Relaxed structures: Al2SbAs

In Al2SbAs, one As atom in 8 was replaced by P, Se or Sn. All runs used one cell of 32 atoms, in which the atoms and the lattice relaxed.

P substituting for As in Al2SbAs (P-4m2), 1 in 8, relaxed in PBEsol (GPAW):
{"group": "I-42m", "cell": {"a": 11.804, "c": 11.821}, "sites": [["Al", "8i", 0.1213, 0.1213, 0.6127], ["Al", "8i", 0.1257, 0.1257, 0.1156], ["Al", "16j", 0.1253, 0.3747, 0.8838], ["As", "2a", 0, 0, 0], ["As", "4c", 0, 0.5, 0], ["As", "8i", 0.2486, 0.2486, 0.5002], ["P", "2b", 0, 0, 0.5], ["Sb", "16j", 0.0003, 0.249, 0.7492]]}

Se substituting for As in Al2SbAs (P-4m2), 1 in 8, relaxed in PBEsol (GPAW):
{"group": "I-42m", "cell": {"a": 11.907, "c": 11.718}, "sites": [["Al", "8i", 0.1242, 0.1242, 0.6149], ["Al", "8i", 0.1303, 0.1303, 0.1171], ["Al", "16j", 0.1239, 0.3743, 0.3849], ["As", "2b", 0, 0, 0.5], ["As", "4c", 0, 0.5, 0], ["As", "8i", 0.2483, 0.2483, 0.4985], ["Sb", "16j", 0.0013, 0.2498, 0.751], ["Se", "2a", 0, 0, 0]]}
